Crystal record: Nb8Zn2C4AsP (Imm2)

This crystal was modelled from Nb4ZnC2P (P-6m2) by replacing 50% of the P by As in an ordered pattern.

r2SCAN: meta-GGA DFT (VASP), gave the structure
PBEsol: plane-wave DFT (VASP), relaxed for itself
MACE-MPA-0: machine-learned potential, relaxed for itself

Computing times, on virtual CPUs of a shared AMD EPYC server
Method | k-points | One run
r2SCAN (VASP) | 10×10×10 | 15 min on 16 CPUs
PBEsol (VASP) | 10×10×10 | 6.1 min on 16 CPUs
MACE-MPA-0 | n/a | under 1 s on 1 CPU
One run is the wall time to compute the 16-atom cell from scratch, at fixed geometry with those k-points, plus any analysis of its bands, orbitals and charges, which differs between methods.

The formation energy's elemental references include diamond-cubic C and orthorhombic P. The density of states is a broadened average over interpolated bands, and can be 20% or more from the value at the Fermi level itself. The k-mesh alone can make changes of about 3% in the density of states, so its trend here is hardly resolved.

Method | Formation energy (eV/atom) | Volume per atom (Å³) | Bulk modulus (GPa) | Density of states within 0.4 eV of E_F (states/eV per atom)
r2SCAN | −0.656 | 14.28 | n/a | 0.33
PBEsol | −0.627 | 13.95 | n/a | 0.34
MACE-MPA-0 | −0.536 | 14.54 | 176 | n/a

It has no band gap in r2SCAN, and the states at the Fermi level are mainly Nb d.

At 0 K, MACE-MPA-0 finds no imaginary vibration in a supercell of 32 atoms. Its r2SCAN energy of mixing from Nb4ZnC2P and Nb4ZnC2As in the P-6m2 structure is +4 meV/atom.

The crystal is orthorhombic (Imm2). Its primitive cell in extended XYZ format, in Å:
16
Lattice="-3.2443 0 0 0 5.6205 0 1.6222 -2.8102 -12.5289" pbc="T T T"
C 0 -1.876 -9.271
C -1.622 0.939 -9.295
C 0 3.745 -3.258
C -1.622 0.939 -3.234
As -1.622 -0.929 -6.264
P 0 1.865 -6.264
Zn 0 -0.001 -0.004
Zn 0 -0.001 -12.525
Nb -1.622 2.782 -8.033
Nb 0 0.027 -8.064
Nb -1.622 2.782 -4.496
Nb 0 0.027 -4.464
Nb -1.622 -0.942 -10.38
Nb 0 1.88 -10.39
Nb -1.622 4.678 -2.149
Nb 0 1.88 -2.139